Nb2Mo8CuPtAl4 (Cm)

Nb2Mo8CuPtAl4 was built from NbMo4CuAl2 (Pm; itself made from Mo3Al by substitution) by replacing 50% of the Cu by Pt in an ordered pattern.

Method
Our DFT code relaxed the cell in r2SCAN, with our DFT code's soft PAW datasets, plane waves to 500 eV, Gaussian smearing of 0.1 eV. That geometry also served for the hybrid HSE06 (our DFT code) and the hybrid HSE12+SOC (our DFT code).

Computing times, on virtual CPUs of a shared AMD EPYC server
Method | k-points | One run
r2SCAN (our DFT code) | 5×5×6 | 3.2 min on 1 CPU
r2SCAN (VASP) | 5×5×6 | not given
r2SCAN+D3(BJ) (our DFT code) | 5×5×6 | 2 min on 1 CPU
HSE06 (our DFT code) | 5×5×6 | 2 min on 8 CPUs
HSE12+SOC (our DFT code) | 5×5×6 | 13 min on 16 CPUs
One run is the wall time to compute the 16-atom cell from scratch, at fixed geometry with those k-points, plus any analysis of its bands, orbitals and charges, which differs between methods.

HSE06 tends to make a metal's bands too wide and its moments too large, so a GGA is often nearer to measurement. HSE12+SOC tends to make a metal's bands too wide and its moments too large, so a GGA is often nearer to measurement. HSE12 is a refit of the screened hybrid HSE06, with more exact exchange. The density of states is a broadened average over interpolated bands, and can be 20% or more from the value at the Fermi level itself.

Properties
Property | Method and value
Formation energy (eV/atom) | r2SCAN gives −0.177
Volume per atom (Å³) | r2SCAN gives 15.36
Density of states within 0.4 eV of E_F (states/eV per atom) | r2SCAN gives 0.55, HSE06 gives 0.42, HSE12+SOC gives 0.37

It has no band gap in r2SCAN, and the states at the Fermi level are mainly Mo d. It has none in HSE06 or HSE12+SOC either.

Stability
At 0 K, PBEsol in our DFT code finds no imaginary vibration at the zone centre. Its r2SCAN energy of mixing from NbMo4CuAl2 and NbMo4PtAl2 in the Pm structure is −10 meV/atom.

Structure
The crystal is monoclinic (Cm). Its primitive cell in extended XYZ format, in Å:
16
Lattice="-4.8915 4.9247 -0.0104 4.8915 4.9247 0.0104 4.8804 0 -5.0919" pbc="T T T"
Al 4.94 4.925 -0.084
Al 0.032 4.925 -0.081
Al 2.414 7.385 -2.488
Al 2.414 2.464 -2.488
Pt 2.486 4.925 -1.232
Cu -2.387 4.925 -1.242
Nb 3.632 7.376 -5.038
Nb 3.632 2.473 -5.038
Mo 6.087 2.443 -5.033
Mo 6.087 7.406 -5.033
Mo 4.901 3.715 -2.623
Mo -0.034 3.712 -2.632
Mo -0.034 6.138 -2.632
Mo 4.901 6.135 -2.623
Mo 2.424 4.925 -3.827
Mo 7.319 4.925 -3.721